Relaxed structures: Sc3As2S

In Sc3As2S, every Sc atom was replaced by In or Er. Each began in the structure of Sc3As2S, and the atoms and the lattice relaxed within its symmetry.

Sc3As2S (P-3m1), relaxed in PBEsol (our DFT code):
{"group": "P-3m1", "cell": {"a": 3.769, "c": 9.22}, "sites": [["As", "2d", "1/3", "2/3", 0.8291], ["S", "1b", 0, 0, 0.5], ["Sc", "1a", 0, 0, 0], ["Sc", "2d", "1/3", "2/3", 0.3376]]}

Sc3As2S (P-3m1), relaxed in LDA (VASP):
{"group": "P-3m1", "cell": {"a": 3.737, "c": 9.143}, "sites": [["As", "2d", "1/3", "2/3", 0.8292], ["S", "1b", 0, 0, 0.5], ["Sc", "1a", 0, 0, 0], ["Sc", "2d", "1/3", "2/3", 0.3384]]}

Sc3As2S (P-3m1), relaxed in TM (VASP):
{"group": "P-3m1", "cell": {"a": 3.797, "c": 9.284}, "sites": [["As", "2d", "1/3", "2/3", 0.8296], ["S", "1b", 0, 0, 0.5], ["Sc", "1a", 0, 0, 0], ["Sc", "2d", "1/3", "2/3", 0.3352]]}

In3As2S (P-3m1), relaxed in LDA (VASP):
{"group": "P-3m1", "cell": {"a": 3.951, "c": 9.602}, "sites": [["As", "2d", "1/3", "2/3", 0.8301], ["In", "1a", 0, 0, 0], ["In", "2d", "1/3", "2/3", 0.3291], ["S", "1b", 0, 0, 0.5]]}

In3As2S (P-3m1), relaxed in r2SCAN (our DFT code):
{"group": "P-3m1", "cell": {"a": 4.015, "c": 9.697}, "sites": [["As", "2d", "1/3", "2/3", 0.8292], ["In", "1a", 0, 0, 0], ["In", "2d", "1/3", "2/3", 0.3266], ["S", "1b", 0, 0, 0.5]]}

In3As2S (P-3m1), relaxed in TM (VASP):
{"group": "P-3m1", "cell": {"a": 3.985, "c": 9.615}, "sites": [["As", "2d", "1/3", "2/3", 0.8303], ["In", "1a", 0, 0, 0], ["In", "2d", "1/3", "2/3", 0.3264], ["S", "1b", 0, 0, 0.5]]}

In3As2S (P-3m1), relaxed in HSE06 (our DFT code):
{"group": "P-3m1", "cell": {"a": 4.006, "c": 9.702}, "sites": [["As", "2d", "1/3", "2/3", 0.8291], ["In", "1a", 0, 0, 0], ["In", "2d", "1/3", "2/3", 0.3266], ["S", "1b", 0, 0, 0.5]]}

Er3As2S (P-3m1), held on the lattice of Sc3As2S, spin-polarized, relaxed in PBEsol (our DFT code):
{"group": "P-3m1", "cell": {"a": 3.769, "c": 9.22}, "sites": [["As", "2d", "1/3", "2/3", 0.8287], ["Er", "1a", 0, 0, 0], ["Er", "2d", "1/3", "2/3", 0.3416], ["S", "1b", 0, 0, 0.5]]}
